Relaxed structures: Yb2Ni12P7

In Yb2Ni12P7, one P atom in 14 (3-fold site) was replaced by As or Se. All runs used one cell of 42 atoms, in which the atoms and the lattice relaxed.

Yb2Ni12P7 (P-6), relaxed in r2SCAN:
{"group": "P-6", "cell": {"a": 8.985, "c": 3.629}, "sites": [["Ni", "3j", 0.1789, 0.7864, 0], ["Ni", "3j", 0.3921, 0.0981, 0], ["Ni", "3k", 0.1186, 0.544, 0.5], ["Ni", "3k", 0.2848, 0.2364, 0.5], ["P", "1c", "1/3", "2/3", 0], ["P", "3j", 0.4481, 0.3709, 0], ["P", "3k", 0.0395, 0.2604, 0.5], ["Yb", "1a", 0, 0, 0], ["Yb", "1f", "2/3", "1/3", 0.5]]}

Yb2Ni12P7 (P-6), relaxed in PBEsol:
{"group": "P-6", "cell": {"a": 8.943, "c": 3.601}, "sites": [["Ni", "3j", 0.179, 0.7872, 0], ["Ni", "3j", 0.3911, 0.0992, 0], ["Ni", "3k", 0.1178, 0.5437, 0.5], ["Ni", "3k", 0.2852, 0.237, 0.5], ["P", "1c", "1/3", "2/3", 0], ["P", "3j", 0.4499, 0.3734, 0], ["P", "3k", 0.0391, 0.2589, 0.5], ["Yb", "1a", 0, 0, 0], ["Yb", "1f", "2/3", "1/3", 0.5]]}

Yb2Ni12P7 (P-6), relaxed in HSE06:
{"group": "P-6", "cell": {"a": 8.989, "c": 3.623}, "sites": [["Ni", "3j", 0.1813, 0.7876, 0], ["Ni", "3j", 0.3917, 0.099, 0], ["Ni", "3k", 0.1181, 0.5461, 0.5], ["Ni", "3k", 0.2836, 0.2365, 0.5], ["P", "1c", "1/3", "2/3", 0], ["P", "3j", 0.446, 0.3719, 0], ["P", "3k", 0.0383, 0.2632, 0.5], ["Yb", "1a", 0, 0, 0], ["Yb", "1f", "2/3", "1/3", 0.5]]}

As substituting for P (3-fold site) in Yb2Ni12P7 (P-6), 1 in 14, relaxed in r2SCAN:
{"group": "P-6", "cell": {"a": 9.027, "c": 7.245}, "sites": [["As", "1c", "1/3", "2/3", 0], ["Ni", "3j", 0.1729, 0.7913, 0], ["Ni", "3j", 0.3931, 0.0989, 0], ["Ni", "3k", 0.1806, 0.787, 0.5], ["Ni", "3k", 0.3918, 0.1005, 0.5], ["Ni", "6l", 0.1028, 0.5365, 0.2561], ["Ni", "6l", 0.2834, 0.2346, 0.2512], ["P", "1d", "1/3", "2/3", 0.5], ["P", "3j", 0.4479, 0.3707, 0], ["P", "3k", 0.4487, 0.3724, 0.5], ["P", "6l", 0.0387, 0.2593, 0.2506], ["Yb", "1a", 0, 0, 0], ["Yb", "1b", 0, 0, 0.5], ["Yb", "2i", "2/3", "1/3", 0.25]]}

As substituting for P (3-fold site) in Yb2Ni12P7 (P-6), 1 in 14, relaxed in PBEsol:
{"group": "P-6", "cell": {"a": 8.984, "c": 7.192}, "sites": [["As", "1a", 0, 0, 0], ["Ni", "3j", 0.0588, 0.433, 0], ["Ni", "3j", 0.2855, 0.1604, 0], ["Ni", "3k", 0.0578, 0.4344, 0.5], ["Ni", "3k", 0.2738, 0.153, 0.5], ["Ni", "6l", 0.0997, 0.2298, 0.2556], ["Ni", "6l", 0.4315, 0.3821, 0.2512], ["P", "1b", 0, 0, 0.5], ["P", "3j", 0.1163, 0.7062, 0], ["P", "3k", 0.117, 0.7074, 0.5], ["P", "6l", 0.4089, 0.1142, 0.2507], ["Yb", "1e", "2/3", "1/3", 0], ["Yb", "1f", "2/3", "1/3", 0.5], ["Yb", "2h", "1/3", "2/3", 0.25]]}

As substituting for P (3-fold site) in Yb2Ni12P7 (P-6), 1 in 14, relaxed in HSE06:
{"group": "P-6", "cell": {"a": 9.028, "c": 7.241}, "sites": [["As", "1c", "1/3", "2/3", 0], ["Ni", "3j", 0.1741, 0.7921, 0], ["Ni", "3j", 0.3925, 0.0992, 0], ["Ni", "3k", 0.1827, 0.7884, 0.5], ["Ni", "3k", 0.3913, 0.1013, 0.5], ["Ni", "6l", 0.1071, 0.541, 0.2562], ["Ni", "6l", 0.2828, 0.235, 0.2515], ["P", "1d", "1/3", "2/3", 0.5], ["P", "3j", 0.446, 0.3715, 0], ["P", "3k", 0.4464, 0.3732, 0.5], ["P", "6l", 0.0376, 0.2624, 0.2505], ["Yb", "1a", 0, 0, 0], ["Yb", "1b", 0, 0, 0.5], ["Yb", "2i", "2/3", "1/3", 0.2501]]}

Se substituting for P (3-fold site) in Yb2Ni12P7 (P-6), 1 in 14, relaxed in r2SCAN:
{"group": "P-6", "cell": {"a": 9.058, "c": 7.237}, "sites": [["Ni", "3j", 0.0598, 0.6269, 0], ["Ni", "3j", 0.2872, 0.1261, 0], ["Ni", "3k", 0.0572, 0.6211, 0.5], ["Ni", "3k", 0.2721, 0.1204, 0.5], ["Ni", "6l", 0.1084, 0.8631, 0.2623], ["Ni", "6l", 0.4337, 0.0516, 0.2517], ["P", "1b", 0, 0, 0.5], ["P", "3j", 0.1142, 0.41, 0], ["P", "3k", 0.1163, 0.4096, 0.5], ["P", "6l", 0.4079, 0.2947, 0.2505], ["Se", "1a", 0, 0, 0], ["Yb", "1e", "2/3", "1/3", 0], ["Yb", "1f", "2/3", "1/3", 0.5], ["Yb", "2h", "1/3", "2/3", 0.2496]]}

Se substituting for P (3-fold site) in Yb2Ni12P7 (P-6), 1 in 14, relaxed in PBEsol:
{"group": "P-6", "cell": {"a": 9.012, "c": 7.179}, "sites": [["Ni", "3j", 0.0588, 0.4337, 0], ["Ni", "3j", 0.2865, 0.1603, 0], ["Ni", "3k", 0.057, 0.4361, 0.5], ["Ni", "3k", 0.273, 0.1523, 0.5], ["Ni", "6l", 0.1064, 0.2425, 0.2606], ["Ni", "6l", 0.4329, 0.382, 0.2515], ["P", "1b", 0, 0, 0.5], ["P", "3j", 0.116, 0.7065, 0], ["P", "3k", 0.1177, 0.708, 0.5], ["P", "6l", 0.4094, 0.1147, 0.2507], ["Se", "1a", 0, 0, 0], ["Yb", "1e", "2/3", "1/3", 0], ["Yb", "1f", "2/3", "1/3", 0.5], ["Yb", "2h", "1/3", "2/3", 0.2496]]}

Se substituting for P (3-fold site) in Yb2Ni12P7 (P-6), 1 in 14, relaxed in HSE06:
{"group": "P-6", "cell": {"a": 9.061, "c": 7.224}, "sites": [["Ni", "3j", 0.1745, 0.7938, 0], ["Ni", "3j", 0.3926, 0.1005, 0], ["Ni", "3k", 0.1839, 0.7888, 0.5], ["Ni", "3k", 0.3897, 0.1036, 0.5], ["Ni", "6l", 0.0948, 0.5356, 0.2617], ["Ni", "6l", 0.2816, 0.2337, 0.252], ["P", "1d", "1/3", "2/3", 0.5], ["P", "3j", 0.445, 0.3715, 0], ["P", "3k", 0.4477, 0.3759, 0.5], ["P", "6l", 0.037, 0.2616, 0.25], ["Se", "1c", "1/3", "2/3", 0], ["Yb", "1a", 0, 0, 0], ["Yb", "1b", 0, 0, 0.5], ["Yb", "2i", "2/3", "1/3", 0.2498]]}
